Computed properties of Hf2TiWN4 (P2/m)

This crystal was derived from Hf2TiVN4 (P2/m; itself made from TiN by substitution) by replacing V by W.

VASP relaxed the cell in PBE, with PBE PAW potentials (N, Ti_sv, Hf_pv, W_sv), a 520 eV cutoff, Gaussian smearing of 0.1 eV. A copy was also relaxed with the machine-learned potential MACE-MPA-0.

Computing times, on virtual CPUs of a shared server
Method | k-points | One run
PBE (VASP) | 7×11×7 | 2.5 min on 2 CPUs
SCAN (VASP) | 7×11×7 | 3.2 min on 4 CPUs
MACE-MPA-0 | n/a | under 1 s on 1 CPU
One run is the wall time to compute the 8-atom cell from scratch, at fixed geometry with those k-points, plus any analysis of its bands, orbitals and charges, which differs between methods.

A machine-learned potential finds that this structure, once disturbed, distorts and gains at least 12 meV per atom. The density of states is a broadened average over interpolated bands, and can be 20% or more from the value at the Fermi level itself.

Monoclinic, P2/m (No. 10), with a = 5.344 Å, b = 3.136 Å, c = 5.469 Å, β = 109.7°
N 2m (0.254, 0, 0.745), 2n (0.255, 1/2, 0.258)
Ti 1g (1/2, 0, 1/2)
W 1e (1/2, 1/2, 0)
Hf 1a (0, 0, 0), 1f (0, 1/2, 1/2)

Formation energy (eV/atom): PBE gives −1.292, MACE-MPA-0 gives −1.357
Volume per atom (Å³): PBE gives 10.79, MACE-MPA-0 gives 10.76
Bulk modulus (GPa): MACE-MPA-0 gives 272
Density of states at E_F (states/eV per atom): PBE gives 0.34

It has no band gap in PBE, and the states at the Fermi level are mainly W d, Ti d and Hf d.

At 0 K, MACE-MPA-0 finds it unstable, with imaginary vibration at the zone centre (down to 66i cm⁻¹).